Relaxed structures from a DFT study of B on In's site in In2O3 (Ia-3)

They can include metastable forms and reference structures, such as a clean host or a free molecule. Learned potentials proposed many of the starting structures, and made any amorphous part.

A periodic cell (BIn31O48), relaxed in r2SCAN:
80
Lattice="0 0 -10.1568 0 10.1568 0 10.1568 0 0" pbc="T T T"
In 2.545 2.892 -10.115
B 0.567 0.577 -9.581
O 3.712 1.365 -9.186
O 6.51 3.704 -9.217
O 1.397 6.545 -9.177
O 8.62 8.694 -9.099
O 1.207 9.633 -8.955
O 9.624 1.201 -8.942
O 6.541 0.983 -8.761
O 0.971 3.714 -8.792
O 8.809 5.972 -8.756
O 6.011 6.486 -8.827
O 3.997 8.742 -8.818
O 3.732 4.125 -8.72
In 5.12 2.544 -7.968
In 10.069 7.624 -8.012
In 8.014 10.075 -7.671
In 2.89 0.043 -7.614
In 2.189 5.121 -7.616
In 7.267 5.064 -7.641
In 0.041 2.548 -7.264
In 5.063 7.616 -7.297
O 8.82 4.084 -6.523
O 3.732 6.054 -6.501
O 0.94 6.51 -6.456
O 6.407 9.181 -6.533
O 1.364 0.974 -6.446
O 4.124 1.439 -6.427
O 6.054 3.659 -6.425
O 9.217 8.726 -6.402
O 8.742 1.343 -6.157
O 6.499 6.41 -6.067
O 3.634 8.821 -6.077
O 1.438 3.734 -6.032
In 10.138 0.004 -5.071
In 7.615 2.863 -5.093
In 5.082 5.082 -5.077
In 10.141 5.072 -5.089
In 2.518 7.267 -5.097
In 7.606 7.954 -5.099
In 5.069 10.142 -5.09
In 2.543 2.191 -5.039
O 1.401 8.809 -4.191
O 6.485 1.332 -4.147
O 3.659 3.733 -4.105
O 8.715 6.405 -4.127
O 6.032 8.716 -3.754
O 3.705 0.941 -3.651
O 9.182 3.626 -3.749
O 6.41 4.093 -3.659
O 1.332 6.013 -3.674
O 4.092 6.5 -3.749
O 8.795 9.18 -3.688
O 0.984 1.397 -3.613
In 5.064 2.519 -2.89
In 10.138 7.607 -2.902
In 7.955 5.059 -2.551
In 7.258 10.141 -2.552
In 2.862 5.064 -2.543
In 2.151 10.065 -2.546
In 5.061 7.606 -2.206
In 10.074 2.486 -2.141
O 8.694 1.058 -1.534
O 1.063 8.624 -1.468
O 1.342 4.001 -1.415
O 6.406 6.031 -1.443
O 9.18 6.471 -1.363
O 3.757 9.218 -1.436
O 5.971 1.402 -1.35
O 4.083 3.634 -1.338
O 3.627 6.408 -0.978
O 6.47 8.795 -0.98
O 8.725 3.756 -0.94
O 1.195 1.219 -0.519
In 7.622 2.147 -0.089
In 2.488 8.014 -0.086
In 0.002 5.089 -0.019
In 5.071 5.068 -0.018
In 7.606 7.258 -0.018
In 5.088 10.139 0

A periodic cell (BIn31O48, charge +2), relaxed in r2SCAN:
80
Lattice="0 0 -10.1568 0 10.1568 0 10.1568 0 0" pbc="T T T"
In 7.713 2.126 -10.113
In 0.021 5.082 -10.138
In 2.596 7.928 -10.079
B 9.857 9.9 -9.58
O 3.712 1.353 -9.202
O 6.583 3.71 -9.189
O 1.44 6.473 -9.146
O 8.805 8.878 -9.137
O 1.026 9.311 -9.106
O 9.42 1.025 -8.953
O 0.973 3.643 -8.823
O 8.821 6.079 -8.761
O 6.064 6.536 -8.825
O 4.033 8.764 -8.779
O 6.5 0.957 -8.729
O 3.777 4.124 -8.738
In 5.122 2.546 -7.962
In 10.15 7.581 -7.919
In 2.859 0.048 -7.674
In 2.226 5.054 -7.598
In 7.298 5.077 -7.62
In 7.93 10.107 -7.536
In 0.058 2.458 -7.333
In 5.04 7.586 -7.263
O 8.86 4.061 -6.561
O 1.345 0.877 -6.53
O 4.12 1.414 -6.451
O 3.733 6.041 -6.478
O 6.383 9.139 -6.496
O 6.078 3.643 -6.423
O 0.987 6.498 -6.4
O 9.203 8.699 -6.377
O 8.767 1.333 -6.125
O 1.446 3.686 -6.085
O 6.496 6.393 -6.064
O 3.573 8.824 -6.052
In 2.588 2.198 -5.111
In 7.655 2.87 -5.102
In 0.024 5.015 -5.103
In 5.094 5.056 -5.081
In 7.577 7.906 -5.074
In 5.069 10.146 -5.102
In 2.544 7.277 -5.03
In 0.001 10.144 -5.05
O 6.551 1.312 -4.137
O 3.675 3.73 -4.111
O 8.707 6.35 -4.135
O 0.982 1.437 -3.82
O 1.416 8.803 -3.837
O 3.807 0.983 -3.67
O 9.226 3.619 -3.723
O 6.458 4.092 -3.671
O 1.338 6.029 -3.671
O 4.123 6.493 -3.729
O 6.014 8.708 -3.734
O 8.79 9.15 -3.671
In 10.076 7.544 -2.979
In 5.14 2.546 -2.891
In 7.246 10.106 -2.575
In 2.253 0.166 -2.534
In 7.985 5.02 -2.531
In 2.922 5.078 -2.547
In 0.149 2.579 -2.191
In 5.071 7.592 -2.186
O 8.959 0.821 -1.427
O 4.194 3.679 -1.357
O 1.379 4.224 -1.392
O 6.495 6.058 -1.425
O 3.59 9.148 -1.384
O 6.166 1.408 -1.349
O 9.279 6.569 -1.33
O 1.613 1.492 -1.112
O 8.795 3.653 -0.962
O 3.684 6.423 -0.943
O 6.458 8.818 -0.949
O 9.83 9.907 -0.925
In 5.08 0.024 -0.005
In 2.604 2.926 -0.021
In 5.151 5.069 -0.004
In 7.646 7.315 -0.008

A periodic cell (BIn31O48, charge +4), relaxed in r2SCAN:
80
Lattice="0 0 -10.1568 0 10.1568 0 10.1568 0 0" pbc="T T T"
In 0.015 5.067 -10.155
In 7.697 2.176 -10.096
In 2.611 2.968 -10.091
In 2.658 7.887 -10.048
O 3.64 1.35 -9.274
B 9.951 9.964 -9.306
O 6.574 3.728 -9.193
O 1.422 6.481 -9.175
O 8.899 8.965 -9.236
O 1.082 9.384 -8.956
O 9.467 1.079 -8.844
O 0.972 3.65 -8.824
O 8.812 6.108 -8.785
O 6.059 6.551 -8.842
O 4.053 8.792 -8.778
O 6.498 0.976 -8.739
O 3.786 4.143 -8.715
In 5.119 2.562 -7.964
In 10.136 7.56 -7.912
In 2.853 0.042 -7.64
In 2.229 5.073 -7.587
In 7.284 5.101 -7.626
In 7.903 10.136 -7.515
In 0.062 2.495 -7.272
In 5.044 7.591 -7.266
O 8.847 4.072 -6.59
O 1.356 0.909 -6.469
O 4.122 1.417 -6.481
O 3.736 6.049 -6.488
O 6.38 9.146 -6.507
O 6.065 3.659 -6.437
O 0.988 6.508 -6.403
O 9.177 8.713 -6.413
O 8.764 1.338 -6.091
O 1.453 3.71 -6.075
O 6.488 6.401 -6.072
O 3.576 8.827 -6.042
In 2.609 2.222 -5.121
In 7.613 2.878 -5.135
In 0.001 5.035 -5.142
In 5.09 5.063 -5.09
In 7.565 7.912 -5.088
In 10.148 10.146 -5.057
In 5.079 10.151 -5.123
In 2.559 7.247 -5.044
O 8.692 6.356 -4.166
O 6.549 1.307 -4.143
O 3.692 3.718 -4.107
O 1.392 8.76 -3.904
O 9.179 3.649 -3.791
O 3.827 0.995 -3.672
O 1.029 1.424 -3.739
O 6.442 4.095 -3.681
O 1.334 5.971 -3.658
O 4.108 6.476 -3.728
O 6.003 8.701 -3.748
O 8.811 9.158 -3.637
In 10.08 7.487 -3.027
In 5.169 2.55 -2.888
In 2.321 0.041 -2.676
In 2.925 5.03 -2.558
In 7.95 5.045 -2.566
In 7.223 10.082 -2.601
In 0.051 2.636 -2.32
In 5.074 7.566 -2.205
O 9.018 0.868 -1.383
O 6.228 1.397 -1.356
O 1.408 3.991 -1.397
O 6.484 6.052 -1.433
O 3.568 9.146 -1.378
O 4.169 3.616 -1.331
O 9.294 6.556 -1.346
O 1.148 1.003 -1.007
O 8.795 3.663 -0.995
O 3.672 6.383 -0.963
O 6.462 8.81 -0.959
O 10.152 0.12 -0.881
In 5.099 0.022 -0.006
In 5.152 5.067 -0.01
In 7.64 7.304 -0.027

A periodic cell (BIn31O48, charge +1, atomic moments summing to 0.8 μB), relaxed in r2SCAN:
80
Lattice="0 0 -10.1568 0 10.1568 0 10.1568 0 0" pbc="T T T"
In 5.094 10.147 -10.153
In 2.549 2.898 -10.113
B 0.569 0.574 -9.588
O 3.714 1.367 -9.194
O 6.514 3.714 -9.212
O 1.399 6.549 -9.174
O 8.621 8.696 -9.098
O 9.618 1.189 -8.951
O 1.207 9.627 -8.973
O 6.548 0.985 -8.76
O 0.967 3.715 -8.793
O 8.807 6.007 -8.755
O 6.013 6.492 -8.83
O 4.007 8.752 -8.815
O 3.732 4.127 -8.719
In 5.116 2.553 -7.964
In 10.095 7.623 -7.997
In 2.896 0.048 -7.611
In 2.196 5.118 -7.608
In 7.267 5.073 -7.633
In 8.006 10.095 -7.649
In 0.046 2.55 -7.263
In 5.06 7.615 -7.294
O 8.824 4.089 -6.53
O 3.734 6.058 -6.5
O 6.41 9.182 -6.532
O 1.365 0.968 -6.445
O 4.126 1.442 -6.428
O 6.056 3.66 -6.425
O 0.947 6.515 -6.447
O 9.219 8.731 -6.417
O 8.751 1.346 -6.152
O 6.497 6.413 -6.069
O 3.628 8.826 -6.072
O 1.44 3.734 -6.033
In 10.146 0.009 -5.064
In 7.614 2.867 -5.099
In 5.081 5.082 -5.08
In 10.144 5.069 -5.092
In 2.526 7.269 -5.088
In 7.6 7.95 -5.101
In 5.067 10.146 -5.092
In 2.552 2.197 -5.043
O 6.49 1.33 -4.146
O 3.659 3.736 -4.104
O 8.712 6.405 -4.132
O 1.404 8.808 -4.149
O 6.027 8.714 -3.756
O 9.181 3.629 -3.749
O 6.412 4.093 -3.663
O 1.328 6.016 -3.668
O 4.091 6.498 -3.748
O 8.797 9.182 -3.69
O 3.713 0.95 -3.645
O 0.985 1.402 -3.611
In 5.072 2.528 -2.893
In 10.126 7.591 -2.916
In 7.948 5.059 -2.559
In 7.242 10.13 -2.57
In 2.866 5.062 -2.546
In 2.161 10.1 -2.535
In 10.095 2.513 -2.154
In 5.057 7.602 -2.211
O 8.696 1.06 -1.537
O 1.051 8.63 -1.458
O 6.009 1.407 -1.352
O 1.345 4.009 -1.409
O 6.404 6.029 -1.446
O 9.18 6.47 -1.361
O 3.74 9.22 -1.429
O 4.088 3.63 -1.336
O 3.626 6.411 -0.979
O 6.47 8.8 -0.979
O 8.73 3.743 -0.941
O 1.183 1.212 -0.536
In 7.625 2.162 -0.061
In 2.509 8.007 -0.064
In 0.007 5.096 -0.013
In 5.068 5.069 -0.015
In 7.59 7.243 -0.03

A periodic cell (BIn31O48, charge +3, atomic moments summing to 0.9 μB), relaxed in r2SCAN:
80
Lattice="0 0 -10.1568 0 10.1568 0 10.1568 0 0" pbc="T T T"
In 5.092 0.017 -10.155
In 7.701 2.149 -10.086
In 2.586 2.909 -10.145
In 0.017 5.077 -10.141
In 2.621 7.913 -10.066
B 9.9 9.941 -9.463
O 3.696 1.346 -9.219
O 6.573 3.718 -9.188
O 1.429 6.481 -9.16
O 8.855 8.926 -9.194
O 1.058 9.355 -9.046
O 9.429 1.059 -8.887
O 0.965 3.646 -8.823
O 8.814 6.097 -8.77
O 6.056 6.536 -8.833
O 4.042 8.77 -8.776
O 6.498 0.961 -8.726
O 3.766 4.117 -8.736
In 5.111 2.549 -7.96
In 10.149 7.578 -7.918
In 2.856 0.042 -7.659
In 2.224 5.059 -7.598
In 7.288 5.086 -7.621
In 7.919 10.123 -7.52
In 0.058 2.474 -7.301
In 5.039 7.584 -7.264
O 8.85 4.064 -6.572
O 1.347 0.887 -6.503
O 4.117 1.413 -6.457
O 3.731 6.039 -6.483
O 6.381 9.139 -6.5
O 6.069 3.645 -6.428
O 0.985 6.504 -6.404
O 9.189 8.705 -6.395
O 8.765 1.333 -6.098
O 1.447 3.696 -6.08
O 6.489 6.393 -6.067
O 3.57 8.821 -6.048
In 2.593 2.206 -5.116
In 7.634 2.871 -5.114
In 0.012 5.022 -5.125
In 5.088 5.054 -5.087
In 7.569 7.904 -5.082
In 5.064 10.143 -5.111
In 2.548 7.263 -5.035
In 10.155 10.141 -5.049
O 8.697 6.348 -4.151
O 6.543 1.304 -4.141
O 3.68 3.721 -4.107
O 0.991 1.433 -3.79
O 1.406 8.788 -3.849
O 3.81 0.988 -3.666
O 9.204 3.632 -3.748
O 6.448 4.087 -3.675
O 1.338 5.999 -3.673
O 4.116 6.482 -3.73
O 6 8.696 -3.743
O 8.795 9.149 -3.648
In 10.081 7.506 -3.007
In 5.151 2.544 -2.888
In 2.276 0.133 -2.576
In 2.926 5.056 -2.553
In 7.216 10.084 -2.597
In 7.965 5.026 -2.545
In 0.119 2.62 -2.248
In 5.066 7.575 -2.192
O 8.969 0.778 -1.358
O 6.207 1.397 -1.351
O 1.39 4.151 -1.395
O 6.484 6.043 -1.426
O 3.579 9.151 -1.377
O 4.168 3.632 -1.342
O 9.279 6.561 -1.338
O 1.489 1.412 -1.08
O 8.802 3.634 -0.975
O 3.677 6.404 -0.952
O 6.459 8.807 -0.955
O 9.953 10.075 -0.866
In 5.137 5.058 -0.005
In 7.635 7.301 -0.013

A periodic cell (BIn31O48), relaxed in r2SCAN:
80
Lattice="0 0 -10.1568 0 10.1568 0 10.1568 0 0" pbc="T T T"
In 0.052 0.032 -10.114
In 5.059 0.024 -10.126
In 2.633 7.97 -10.095
O 3.746 1.43 -9.288
O 6.501 3.712 -9.213
O 1.422 6.481 -9.172
O 8.827 8.809 -9.166
O 4.274 8.583 -8.997
O 9.233 1.407 -8.801
O 0.994 3.668 -8.826
O 6.116 6.463 -8.846
O 6.484 0.957 -8.727
O 3.756 4.187 -8.732
O 8.832 6.032 -8.747
O 1.487 9.244 -8.344
In 5.042 2.505 -7.976
In 10.13 7.565 -7.918
In 2.208 5.083 -7.625
In 7.282 5.056 -7.648
In 7.962 10.14 -7.605
In 5.065 7.627 -7.395
In 0.035 2.525 -7.303
B 2.079 9.729 -7.155
O 1.45 0.693 -6.558
O 6.065 3.692 -6.453
O 8.839 4.093 -6.524
O 3.722 6.164 -6.513
O 6.331 9.171 -6.515
O 0.944 6.436 -6.411
O 9.15 8.718 -6.385
O 3.063 9.015 -6.429
O 4.212 1.576 -6.307
O 8.808 1.333 -6.05
O 1.431 3.639 -6.071
O 6.48 6.445 -6.088
In 5.082 0.103 -5.153
In 2.61 2.161 -5.105
In 7.616 2.898 -5.117
In 0 5.037 -5.064
In 5.073 5.105 -5.112
In 2.482 7.304 -5.109
In 7.566 7.939 -5.053
In 10.113 10.133 -5.002
O 6.551 1.36 -4.126
O 3.656 3.772 -4.127
O 8.731 6.411 -4.107
O 1.411 8.806 -4.038
O 0.996 1.421 -3.779
O 4.088 6.578 -3.797
O 5.982 8.788 -3.79
O 9.186 3.631 -3.741
O 6.424 4.135 -3.688
O 1.328 6.044 -3.661
O 3.759 0.957 -3.644
O 8.792 9.15 -3.612
In 5.101 2.56 -2.901
In 0.01 7.606 -2.831
In 2.895 5.099 -2.561
In 2.219 0.01 -2.509
In 7.264 0.021 -2.534
In 7.962 5.069 -2.542
In 0.017 2.536 -2.2
In 5.073 7.651 -2.206
O 6.43 6.076 -1.464
O 8.846 0.959 -1.417
O 6.069 1.437 -1.36
O 4.137 3.69 -1.382
O 1.361 4.109 -1.433
O 3.746 9.2 -1.447
O 9.2 6.496 -1.335
O 1.005 8.729 -1.212
O 1.429 1.345 -0.975
O 8.752 3.736 -0.973
O 3.66 6.417 -1.008
O 6.537 8.832 -0.992
In 7.629 2.187 -0.007
In 2.595 2.892 -0.013
In 0.028 5.083 -0.009
In 5.106 5.085 -0.029
In 7.634 7.293 -0.015

A periodic cell (BIn31O48, charge +2), relaxed in r2SCAN:
80
Lattice="0 0 -10.1568 0 10.1568 0 10.1568 0 0" pbc="T T T"
O 3.79 1.5 -9.424
O 6.462 3.742 -9.202
O 8.91 8.807 -9.168
O 1.353 6.59 -9.137
O 6.461 0.937 -8.756
O 9.218 1.413 -8.849
O 0.952 3.737 -8.845
O 8.718 6.017 -8.757
O 5.95 6.611 -8.841
O 3.713 4.181 -8.734
O 3.808 8.81 -8.728
O 2.636 9.543 -8.181
In 4.992 2.467 -8.023
In 10.003 7.458 -7.858
In 2.192 5.096 -7.619
In 7.173 5.051 -7.638
In 7.98 10.155 -7.617
In 10.121 2.592 -7.353
In 5.024 7.652 -7.24
B 2.89 10.117 -6.823
O 3.914 1.106 -6.589
O 5.942 3.556 -6.45
O 8.762 4.115 -6.536
O 3.691 6.134 -6.492
O 6.395 9.168 -6.516
O 1.618 0.533 -6.436
O 0.938 6.434 -6.393
O 9.162 8.708 -6.406
O 8.867 1.335 -6.083
O 1.394 3.616 -6.106
O 6.465 6.4 -6.075
O 3.508 8.974 -6.025
In 5.111 0.002 -5.073
In 2.539 2.145 -5.091
In 7.616 2.869 -5.127
In 10.135 5.021 -5.065
In 5.048 5.07 -5.111
In 2.493 7.284 -5.052
In 7.593 7.919 -5.063
In 0.022 10.097 -5.046
O 6.517 1.338 -4.179
O 3.633 3.719 -4.188
O 8.722 6.398 -4.114
O 1.424 8.783 -4.001
O 0.976 1.414 -3.764
O 9.16 3.631 -3.761
O 4.094 6.514 -3.764
O 3.763 0.972 -3.675
O 6.414 4.12 -3.713
O 1.314 6.02 -3.661
O 6.04 8.725 -3.742
O 8.806 9.161 -3.643
In 5.091 2.569 -2.92
In 10.138 7.596 -2.864
In 7.26 0.01 -2.568
In 2.876 5.057 -2.593
In 7.932 5.072 -2.557
In 2.221 0.034 -2.523
In 10.153 2.569 -2.23
In 5.09 7.6 -2.214
O 8.786 1.01 -1.481
O 6.074 1.45 -1.414
O 4.112 3.702 -1.415
O 1.327 4.139 -1.433
O 6.421 6.062 -1.426
O 3.737 9.159 -1.417
O 9.169 6.529 -1.336
O 0.963 8.761 -1.237
O 1.394 1.356 -0.988
O 8.72 3.753 -0.99
O 3.648 6.393 -1.007
O 6.483 8.85 -0.934
In 5.046 0.094 -0.06
In 10.077 0.073 -0.116
In 2.536 7.878 -0.126
In 7.584 2.228 -0.034
In 2.545 2.928 -0.041
In 5.07 5.073 -0.025
In 10.123 5.104 -0.03
In 7.599 7.303 -0.006

A periodic cell (BIn31O48, charge +4), relaxed in r2SCAN:
80
Lattice="0 0 -10.1568 0 10.1568 0 10.1568 0 0" pbc="T T T"
In 5.066 5.05 -10.156
In 7.633 7.277 -10.144
O 6.466 3.731 -9.156
O 8.861 8.82 -9.157
O 3.456 1.112 -9.078
O 1.386 6.532 -9.138
O 9.166 1.438 -8.824
O 0.943 3.729 -8.831
O 5.965 6.566 -8.843
O 3.938 8.935 -8.776
O 1.646 9.561 -8.77
O 6.368 0.958 -8.718
O 3.701 4 -8.702
O 8.757 6.033 -8.717
B 2.949 10.005 -8.607
In 5.055 2.494 -7.986
In 10.083 7.545 -7.894
In 7.974 0.001 -7.624
In 2.2 5.09 -7.626
In 7.175 5.101 -7.625
In 9.969 2.73 -7.387
In 5.072 7.702 -7.334
O 2.994 0.094 -6.737
O 8.702 4.16 -6.48
O 3.692 6.226 -6.521
O 6.376 9.231 -6.475
O 3.847 1.253 -6.386
O 5.903 3.565 -6.381
O 0.929 6.41 -6.403
O 9.184 8.752 -6.391
O 8.881 1.366 -6.073
O 1.375 3.562 -6.109
O 6.443 6.448 -6.083
O 3.562 9.103 -6.086
In 7.602 2.902 -5.068
In 5.063 5.151 -5.067
In 7.59 7.913 -5.053
In 10.109 5.045 -5.046
In 2.44 7.234 -5.048
In 5.191 0.02 -4.931
In 2.517 2.333 -4.87
In 10.025 10.113 -4.948
O 6.562 1.363 -4.073
O 3.667 3.824 -4.075
O 8.711 6.402 -4.103
O 1.411 8.825 -4.142
O 0.962 1.388 -3.821
O 9.176 3.627 -3.738
O 6.408 4.15 -3.676
O 4.056 6.573 -3.747
O 6.054 8.716 -3.698
O 3.767 1.023 -3.649
O 1.301 6.02 -3.641
O 8.773 9.134 -3.601
In 10.132 7.588 -2.858
In 5.124 2.61 -2.843
In 2.225 10.14 -2.552
In 2.856 5.105 -2.498
In 7.942 5.083 -2.525
In 7.299 10.148 -2.482
In 10.139 2.564 -2.196
In 5.099 7.583 -2.172
O 8.828 0.993 -1.421
O 1.316 4.129 -1.416
O 6.409 6.033 -1.397
O 3.755 9.178 -1.413
O 6.052 1.442 -1.33
O 4.074 3.623 -1.302
O 9.17 6.52 -1.327
O 0.967 8.751 -1.346
O 1.444 1.361 -1.044
O 8.718 3.757 -0.965
O 3.654 6.397 -0.947
O 6.525 8.809 -0.933
In 5.134 0.002 -0.062
In 2.499 7.913 -0.098
In 0.025 0.05 -0.026
In 7.611 2.234 -0.013
In 2.479 2.875 -0.002
In 10.129 5.121 -0.019

A periodic cell (BIn31O48, charge +1, atomic moments summing to 0.9 μB), relaxed in r2SCAN:
80
Lattice="0 0 -10.1568 0 10.1568 0 10.1568 0 0" pbc="T T T"
In 0.031 0.031 -10.13
In 2.605 7.967 -10.107
O 3.755 1.406 -9.27
O 6.507 3.733 -9.208
O 1.415 6.477 -9.169
O 8.826 8.81 -9.167
O 4.27 8.616 -8.977
O 9.229 1.405 -8.805
O 0.983 3.669 -8.824
O 6.075 6.495 -8.85
O 6.48 0.967 -8.739
O 3.748 4.149 -8.738
O 8.81 6.039 -8.746
O 1.527 9.223 -8.33
In 5.085 2.531 -7.984
In 10.124 7.565 -7.914
In 2.198 5.075 -7.623
In 7.275 5.072 -7.638
In 7.961 10.14 -7.606
In 5.057 7.623 -7.351
In 0.013 2.532 -7.303
B 2.104 9.715 -7.141
O 1.473 0.675 -6.544
O 8.82 4.095 -6.523
O 3.715 6.151 -6.512
O 6.323 9.173 -6.519
O 4.19 1.567 -6.352
O 6.048 3.681 -6.44
O 0.94 6.434 -6.41
O 9.143 8.717 -6.388
O 3.12 9.018 -6.419
O 8.807 1.332 -6.052
O 1.418 3.632 -6.074
O 6.474 6.436 -6.083
In 5.062 0.076 -5.151
In 2.581 2.16 -5.095
In 7.618 2.892 -5.106
In 10.145 5.037 -5.064
In 5.065 5.1 -5.096
In 2.473 7.286 -5.099
In 7.569 7.937 -5.052
In 10.11 10.126 -5.004
O 6.526 1.353 -4.143
O 3.647 3.759 -4.124
O 8.723 6.409 -4.108
O 1.414 8.799 -4.045
O 0.988 1.411 -3.77
O 4.079 6.564 -3.788
O 5.977 8.777 -3.792
O 3.749 0.949 -3.666
O 9.18 3.629 -3.741
O 6.416 4.127 -3.682
O 1.32 6.035 -3.657
O 8.789 9.148 -3.614
In 5.091 2.556 -2.908
In 0.002 7.601 -2.836
In 7.265 0.025 -2.554
In 2.881 5.092 -2.555
In 2.215 0.003 -2.512
In 7.955 5.07 -2.543
In 0.011 2.539 -2.203
In 5.071 7.641 -2.211
O 6.422 6.071 -1.457
O 8.839 0.964 -1.425
O 6.072 1.449 -1.368
O 4.117 3.663 -1.367
O 1.351 4.107 -1.427
O 3.747 9.201 -1.43
O 9.193 6.498 -1.335
O 0.999 8.735 -1.22
O 1.435 1.342 -0.964
O 8.748 3.74 -0.975
O 3.655 6.418 -0.995
O 6.538 8.83 -1.001
In 5.107 0.024 -0.013
In 7.639 2.199 -0.012
In 2.56 2.896 -0.01
In 0.013 5.088 -0.009
In 5.097 5.081 -0.037
In 7.634 7.293 -0.02

A periodic cell (BIn31O48, charge +3, atomic moments summing to 0.9 μB), relaxed in r2SCAN:
80
Lattice="0 0 -10.1568 0 10.1568 0 10.1568 0 0" pbc="T T T"
O 3.713 1.382 -9.35
O 6.443 3.721 -9.179
O 8.891 8.797 -9.164
O 1.353 6.596 -9.128
O 6.419 0.927 -8.754
O 9.197 1.41 -8.846
O 0.94 3.742 -8.838
O 8.701 6 -8.758
O 5.924 6.605 -8.843
O 3.704 4.093 -8.723
O 3.783 8.835 -8.748
O 2.826 9.791 -8.293
In 5.021 2.466 -7.968
In 9.97 7.434 -7.85
In 7.975 -0.001 -7.612
In 7.168 5.046 -7.623
In 2.193 5.088 -7.611
In 10.1 2.603 -7.347
In 5.045 7.649 -7.231
B 2.949 0.046 -6.778
O 1.652 0.559 -6.459
O 3.944 1.163 -6.529
O 8.758 4.118 -6.526
O 3.695 6.144 -6.504
O 6.384 9.179 -6.51
O 5.951 3.57 -6.422
O 0.937 6.433 -6.396
O 9.162 8.712 -6.408
O 8.867 1.334 -6.079
O 1.39 3.619 -6.102
O 6.469 6.406 -6.071
O 3.49 9.006 -6.093
In 7.623 2.871 -5.108
In 10.133 5.025 -5.06
In 5.054 5.083 -5.093
In 2.488 7.285 -5.062
In 7.601 7.922 -5.059
In 0.034 10.099 -5.057
In 5.119 0 -5.043
In 2.523 2.177 -5.05
O 6.52 1.34 -4.157
O 3.638 3.73 -4.163
O 8.719 6.398 -4.113
O 1.435 8.787 -4.015
O 0.971 1.409 -3.754
O 9.161 3.634 -3.755
O 4.084 6.52 -3.767
O 3.759 0.968 -3.664
O 6.408 4.118 -3.695
O 1.315 6.023 -3.661
O 6.041 8.718 -3.74
O 8.816 9.165 -3.652
In 5.091 2.569 -2.914
In 10.134 7.594 -2.876
In 7.274 0.005 -2.578
In 2.865 5.046 -2.59
In 7.933 5.072 -2.554
In 2.216 0.028 -2.522
In 10.14 2.566 -2.228
In 5.1 7.576 -2.219
O 8.772 1.015 -1.478
O 6.054 1.443 -1.391
O 4.082 3.642 -1.371
O 1.311 4.137 -1.435
O 6.411 6.037 -1.413
O 3.741 9.146 -1.405
O 9.169 6.53 -1.337
O 0.953 8.765 -1.249
O 1.391 1.346 -0.966
O 8.711 3.752 -0.983
O 3.651 6.362 -1.009
O 6.506 8.826 -0.958
In 2.511 7.842 -0.174
In 5.102 0.046 -0.094
In 10.047 0.059 -0.12
In 7.585 2.233 -0.027
In 2.49 2.929 -0.032
In 5.062 5.047 -0.016
In 10.11 5.104 -0.032
In 7.595 7.281 -0.007

A periodic cell (BIn31O48, charge +4), relaxed in r2SCAN:
80
Lattice="0 0 -10.1568 0 10.1568 0 10.1568 0 0" pbc="T T T"
In 5.111 10.102 -10.098
O 6.549 3.789 -9.21
O 1.412 6.452 -9.179
O 8.867 8.831 -9.158
O 3.564 1.327 -8.966
O 6.037 6.538 -8.851
O 9.167 1.419 -8.847
O 0.955 3.701 -8.849
O 3.743 4.086 -8.766
O 6.379 0.996 -8.708
O 8.812 6.072 -8.719
O 3.956 8.774 -8.677
O 1.648 9.073 -8.226
In 5.185 2.674 -8
In 0 7.578 -7.876
O 2.993 0.904 -7.723
B 2.928 9.15 -7.709
In 2.211 5.07 -7.638
In 7.272 5.128 -7.623
In 7.972 10.143 -7.615
In 9.986 2.703 -7.404
In 5.123 7.548 -7.281
O 3.82 1.479 -6.638
O 8.749 4.138 -6.486
O 3.734 6.073 -6.503
O 6.344 9.19 -6.526
O 6.015 3.638 -6.384
O 0.96 6.393 -6.409
O 9.148 8.736 -6.366
O 3.377 8.897 -6.364
O 8.901 1.347 -6.08
O 1.363 3.559 -6.131
O 6.498 6.416 -6.041
In 7.622 2.875 -5.064
In 10.123 5.055 -5.057
In 2.479 7.251 -5.101
In 5.026 10.114 -5.14
In 5.093 5.116 -5.038
In 7.577 7.927 -5.028
In 2.489 2.326 -4.931
In 10.017 10.087 -4.93
O 6.46 1.321 -4.187
O 3.662 3.782 -4.088
O 8.721 6.405 -4.101
O 1.411 8.819 -4.104
O 3.717 0.962 -3.79
O 0.957 1.384 -3.799
O 9.184 3.628 -3.753
O 4.073 6.564 -3.762
O 5.966 8.75 -3.76
O 1.32 6.037 -3.663
O 6.417 4.095 -3.647
O 8.746 9.131 -3.565
In 5.089 2.553 -2.888
In 10.149 7.58 -2.855
In 7.199 0.004 -2.539
In 2.869 5.122 -2.533
In 7.95 5.081 -2.538
In 2.223 10.145 -2.537
In 10.137 2.568 -2.207
In 5.077 7.618 -2.189
O 8.78 1 -1.48
O 1.315 4.134 -1.46
O 6.423 6.075 -1.441
O 5.975 1.407 -1.321
O 4.089 3.637 -1.34
O 9.183 6.518 -1.335
O 0.971 8.765 -1.284
O 3.737 9.224 -1.34
O 1.448 1.349 -0.971
O 8.731 3.752 -0.976
O 3.66 6.428 -0.975
O 6.503 8.819 -0.926
In 10.097 0.046 -0.08
In 7.594 2.223 -0.057
In 2.481 2.97 -0.043
In 5.1 5.09 -0.049
In 10.136 5.122 -0.022
In 7.656 7.289 -0.003
In 2.508 7.915 -0.039
